Relaxed structures: CaLa2SnO6

In CaLa2SnO6, every Ca atom was replaced by Sr or Ba. Each began in the structure of CaLa2SnO6, and the atoms and the lattice relaxed within its symmetry.

CaLa2SnO6 (R3), relaxed in r2SCAN (our DFT code):
{"group": "R3", "cell": {"a": 5.911, "c": 14.41}, "sites": [["Ca", "3a", 0, 0, 0.9984], ["La", "3a", 0, 0, 0.2645], ["La", "3a", 0, 0, 0.7605], ["O", "9b", 0.0076, 0.4014, 0.2342], ["O", "9b", 0.0782, 0.7065, 0.072], ["Sn", "3a", 0, 0, 0.4952]]}

CaLa2SnO6 (R3), relaxed in LDA (VASP):
{"group": "R3", "cell": {"a": 5.843, "c": 14.22}, "sites": [["Ca", "3a", 0, 0, 0.9995], ["La", "3a", 0, 0, 0.266], ["La", "3a", 0, 0, 0.7632], ["O", "9b", 0.0012, 0.3978, 0.2338], ["O", "9b", 0.077, 0.7056, 0.0705], ["Sn", "3a", 0, 0, 0.4958]]}

SrLa2SnO6 (R3), relaxed in r2SCAN (our DFT code):
{"group": "R3", "cell": {"a": 6.011, "c": 15.076}, "sites": [["La", "3a", 0, 0, 0.2731], ["La", "3a", 0, 0, 0.7735], ["O", "9b", 0.0109, 0.3901, 0.2275], ["O", "9b", 0.0711, 0.678, 0.0702], ["Sn", "3a", 0, 0, 0.494], ["Sr", "3a", 0, 0, 0.0035]]}

SrLa2SnO6 (R3), relaxed in LDA (VASP):
{"group": "R3", "cell": {"a": 5.95, "c": 14.844}, "sites": [["La", "3a", 0, 0, 0.2255], ["La", "3a", 0, 0, 0.7262], ["O", "9b", 0.0089, 0.7362, 0.5978], ["O", "9b", 0.0536, 0.3393, 0.1057], ["Sn", "3a", 0, 0, 0.5054], ["Sr", "3a", 0, 0, 0.9954]]}

BaLa2SnO6 (R3), relaxed in PBEsol (our DFT code):
{"group": "R3", "cell": {"a": 6.066, "c": 15.639}, "sites": [["Ba", "3a", 0, 0, 0.0166], ["La", "3a", 0, 0, 0.2789], ["La", "3a", 0, 0, 0.7875], ["O", "9b", 0.0165, 0.3743, 0.2209], ["O", "9b", 0.0283, 0.7529, 0.4001], ["Sn", "3a", 0, 0, 0.4913]]}

BaLa2SnO6 (R3), relaxed in LDA (VASP):
{"group": "R3", "cell": {"a": 6.035, "c": 15.382}, "sites": [["Ba", "3a", 0, 0, 0.9839], ["La", "3a", 0, 0, 0.2142], ["La", "3a", 0, 0, 0.722], ["O", "9b", 0.0426, 0.3477, 0.1115], ["O", "9b", 0.0862, 0.6936, 0.2667], ["Sn", "3a", 0, 0, 0.5079]]}

SrLa2SnO6 (R3), held on the lattice of CaLa2SnO6, relaxed in r2SCAN (our DFT code):
{"group": "R3", "cell": {"a": 5.91, "c": 14.416}, "sites": [["La", "3a", 0, 0, 0.2668], ["La", "3a", 0, 0, 0.7646], ["O", "9b", 0.0111, 0.3947, 0.2313], ["O", "9b", 0.0736, 0.6846, 0.071], ["Sn", "3a", 0, 0, 0.4956], ["Sr", "3a", 0, 0, 0.0032]]}

SrLa2SnO6 (R3), held on the lattice of CaLa2SnO6, relaxed in PBEsol (our DFT code):
{"group": "R3", "cell": {"a": 5.878, "c": 14.467}, "sites": [["La", "3a", 0, 0, 0.2312], ["La", "3a", 0, 0, 0.7307], ["O", "9b", 0.0148, 0.7385, 0.5971], ["O", "9b", 0.0575, 0.3394, 0.1032], ["Sn", "3a", 0, 0, 0.5043], ["Sr", "3a", 0, 0, 0.9955]]}

SrLa2SnO6 (R3), held on the lattice of CaLa2SnO6, relaxed in LDA (VASP):
{"group": "R3", "cell": {"a": 5.843, "c": 14.22}, "sites": [["La", "3a", 0, 0, 0.268], ["La", "3a", 0, 0, 0.7671], ["O", "9b", 0.0047, 0.3911, 0.2309], ["O", "9b", 0.0721, 0.6807, 0.0691], ["Sn", "3a", 0, 0, 0.4964], ["Sr", "3a", 0, 0, 0.0055]]}
